Relaxed structures: Mg2TiGeO6

In Mg2TiGeO6, one Ti atom in 4 was replaced by Al, Si or Ga. All runs used one cell of 40 atoms, in which the atoms and the lattice relaxed.

Al substituting for Ti in Mg2TiGeO6 (R3), 1 in 4, spin-polarized, relaxed in PBEsol (VASP):
{"group": "R3", "cell": {"a": 10.006, "c": 13.736}, "sites": [["Al", "3a", 0, 0, 0.8463], ["Ge", "3a", 0, 0, 0.15], ["Ge", "9b", 0.1698, 0.3397, 0.4836], ["Mg", "3a", 0, 0, 0.3597], ["Mg", "3a", 0, 0, 0.646], ["Mg", "9b", 0.003, 0.5027, 0.6433], ["Mg", "9b", 0.1675, 0.8319, 0.6914], ["O", "9b", 0.0077, 0.354, 0.2457], ["O", "9b", 0.0078, 0.8543, 0.2445], ["O", "9b", 0.0132, 0.8248, 0.579], ["O", "9b", 0.0213, 0.1731, 0.0868], ["O", "9b", 0.0213, 0.673, 0.0866], ["O", "9b", 0.1501, 0.4787, 0.088], ["O", "9b", 0.1559, 0.008, 0.7549], ["O", "9b", 0.1768, 0.1562, 0.9086], ["Ti", "9b", 0.1674, 0.3352, 0.1869]]}

Si substituting for Ti in Mg2TiGeO6 (R3), 1 in 4, relaxed in PBEsol (VASP):
{"group": "R3", "cell": {"a": 9.954, "c": 13.752}, "sites": [["Ge", "3a", 0, 0, 0.1504], ["Ge", "9b", 0.1687, 0.8289, 0.4841], ["Mg", "3a", 0, 0, 0.3596], ["Mg", "3a", 0, 0, 0.6425], ["Mg", "9b", 0.0051, 0.5036, 0.6434], ["Mg", "9b", 0.1669, 0.3352, 0.6921], ["O", "9b", 0.0064, 0.8533, 0.2448], ["O", "9b", 0.0083, 0.3553, 0.2466], ["O", "9b", 0.0152, 0.822, 0.5793], ["O", "9b", 0.0207, 0.6736, 0.0861], ["O", "9b", 0.021, 0.1734, 0.0875], ["O", "9b", 0.1483, 0.4782, 0.088], ["O", "9b", 0.1492, 0.0071, 0.7572], ["O", "9b", 0.165, 0.1474, 0.9059], ["Si", "3a", 0, 0, 0.8433], ["Ti", "9b", 0.0001, 0.4991, 0.8531]]}

Ga substituting for Ti in Mg2TiGeO6 (R3), 1 in 4, spin-polarized, relaxed in PBEsol (VASP):
{"group": "R3", "cell": {"a": 10.034, "c": 13.762}, "sites": [["Ga", "3a", 0, 0, 0.8521], ["Ge", "3a", 0, 0, 0.1499], ["Ge", "9b", 0.1677, 0.8306, 0.4836], ["Mg", "3a", 0, 0, 0.3593], ["Mg", "3a", 0, 0, 0.6474], ["Mg", "9b", 0.001, 0.5011, 0.6438], ["Mg", "9b", 0.167, 0.8307, 0.6914], ["O", "9b", 0.0079, 0.3537, 0.2449], ["O", "9b", 0.0081, 0.855, 0.2444], ["O", "9b", 0.0125, 0.8259, 0.5782], ["O", "9b", 0.0216, 0.1731, 0.0868], ["O", "9b", 0.0226, 0.6738, 0.0863], ["O", "9b", 0.1509, 0.479, 0.0877], ["O", "9b", 0.1611, 0.0113, 0.7526], ["O", "9b", 0.171, 0.6888, 0.5769], ["Ti", "9b", 0.1672, 0.3346, 0.1871]]}
